CsRbLi2Cl4 (Amm2)

CsRbLi2Cl4 was modelled from CsRbLi2Br4 (Amm2) by replacing Br by Cl.

We optimised the atoms and lattice with plane-wave HSE06 in our DFT code, keeping the symmetry. We then ran rSCAN (VASP) on the result. For comparison we relaxed it with r2SCAN (our DFT code) and the machine-learned potential PET-OMat-S.

Computing times, on virtual CPUs of a shared AMD EPYC server
Method | k-points | One run
HSE06 (our DFT code) | 3×6×6 | 76 s on 2 CPUs
r2SCAN (our DFT code) | 3×6×6 | 57 s on 1 CPU
rSCAN (VASP) | 3×6×6 | not given
MS1 (VASP) | 3×6×6 | not given
DD-RSH-CAM (VASP) | 2×3×3 | not given
HSE06+BSE (VASP) | 3×5×5 | not given
PET-OMat-S | n/a | under 1 s on 1 CPU
One run is the wall time to compute the 8-atom cell from scratch, at fixed geometry with those k-points, plus any analysis of its bands, orbitals and charges, which differs between methods. One run of DD-RSH-CAM (VASP) leaves out the run for its permittivity. The time of a method with +BSE in its name includes its semilocal bands and screening, but not the run whose gap it borrows.

The crystal is orthorhombic (Amm2). Its primitive cell in POSCAR format:
CsRbLi2Cl4
1.0
7.3545 0 0
0 2.0986 7.431
0 -2.0986 7.431
Li Cl Rb Cs
2 4 1 1
Direct
0 0.2674 0.2674
0.5 0.4643 0.4643
0 0.6867 0.6867
0.5 0.0507 0.0507
0.2561 0.362 0.362
0.7439 0.362 0.362
0.5 0.7335 0.7335
0 0.999 0.999

Property | Method and value
Band gap (eV) | HSE06 gives 6.52, r2SCAN gives 5.90, rSCAN gives 5.83
Formation energy (eV/atom) | HSE06 gives −2.024, r2SCAN gives −2.165, PET-OMat-S gives −2.043
Volume per atom (Å³) | HSE06 gives 28.67, r2SCAN gives 28.19, PET-OMat-S gives 29.17
Bulk modulus (GPa) | PET-OMat-S gives 17
Harmonic-mean electron mass (m_e) | r2SCAN gives 0.454, rSCAN gives 0.454
Shear modulus (GPa) | PET-OMat-S gives 8
Debye temperature from elasticity (K) | PET-OMat-S gives 190

In HSE06 the gap is direct. The hybrid DD-RSH-CAM in the program VASP disagrees on the band gap, giving 8.91 eV. Excitons were added by the Bethe-Salpeter equation (HSE06+BSE, in VASP), on PBEsol bands moved rigidly to the gap of HSE06. In tests, such excitons' binding energies lay up to 35% above those of published calculations. The ions are held still. In a polar crystal their screening weakens the real binding, at times severalfold if it is well under 1 eV. The equation's k-mesh and limited bands can put its refractive index 5% off, or 10% near the absorption edge. HSE06's gap is often 1 to 3 eV too narrow in a wide-gap crystal, and about 1 eV in a thin film, which puts the excitons too low by as much, and an index up to 15% too high. In HSE06+BSE, the lowest direct exciton's binding energy is 1.07 eV, the lowest bright exciton's energy is 5.45 eV and the mean refractive index at 589 nm is 1.73. The binding energy counts from the smallest direct gap, and that exciton is bright.

At 0 K, HSE06 finds no imaginary vibration at the zone centre.